Computed properties of ZrNbRe2 (P4/mmm)

ZrNbRe2 was modelled from HfNbMn2 (P4/mmm) by replacing Hf by Zr, then replacing Mn by Re.

How was it computed?
Our DFT code relaxed the cell in r2SCAN, with our DFT code's soft PAW datasets, plane waves to 500 eV, Gaussian smearing of 0.1 eV. A copy was also relaxed with PBEsol (our DFT code) and the machine-learned potential MACE-MPA-0.

Computing times, on virtual CPUs of a shared AMD EPYC server
Method | k-points | One run
r2SCAN (our DFT code) | 11×11×6 | 45 s on 1 CPU
r2SCAN (VASP) | 11×11×6 | not given
PBEsol (our DFT code) | 11×11×6 | 25 s on 1 CPU
r2SCAN+rVV10 (our DFT code) | 11×11×6 | 22 s on 1 CPU
rMS-RPBEl (VASP) | 11×11×6 | not given
MACE-MPA-0 | n/a | under 1 s on 1 CPU
PBEsol+DMFT (w2dynamics) | 16×16×8 | not given
One run is the wall time to compute the 4-atom cell from scratch, at fixed geometry with those k-points, plus any analysis of its bands, orbitals and charges, which differs between methods. DMFT's k-points and times are for primitive cells, which can have fewer atoms, and one run covers its bands and all the iterations of its loop.

The density of states is a broadened average over interpolated bands, and can be 20% or more from the value at the Fermi level itself.

What does the calculation predict?
Property | r2SCAN | PBEsol | MACE-MPA-0
Formation energy (eV/atom) | −0.320 | −0.259 | −0.246
Volume per atom (Å³) | 17.02 | 16.65 | 17.19
Bulk modulus (GPa) | n/a | 242 | 258
Density of states at E_F (states/eV per atom) | 0.56 | 0.58 | n/a
Shear modulus (GPa) | n/a | 109 | 104
Debye temperature from elasticity (K) | n/a | 366 | 359

It has no band gap in r2SCAN, and the states at the Fermi level are mainly Re d. The hybrid HSE06 in our DFT code has no result, as its electronic state failed the program's own checks. The hybrid HISS in our DFT code has no result, as its electronic state failed the program's own checks. Dynamical mean-field theory (PBEsol+DMFT in w2dynamics; U = 3 eV and J = 0.48 eV on Nb d) describes the paramagnet at 600 K. Such results depend on U and J. The paramagnet is a Fermi liquid. It has a mass enhancement of 1.0 and no large unscreened d moment.

What is known of its stability?
At 0 K, r2SCAN finds no imaginary vibration at the zone centre.

Where are the atoms?
data_ZrNbRe2
_symmetry_space_group_name_H-M 'P4/mmm'
_symmetry_Int_Tables_number 123
_cell_length_a 3.235
_cell_length_b 3.235
_cell_length_c 6.507
_cell_angle_alpha 90
_cell_angle_beta 90
_cell_angle_gamma 90
loop_
_atom_site_label
_atom_site_fract_x
_atom_site_fract_y
_atom_site_fract_z
Re1 0.5 0.5 0.2612
Nb1 0 0 0.5
Zr1 0 0 0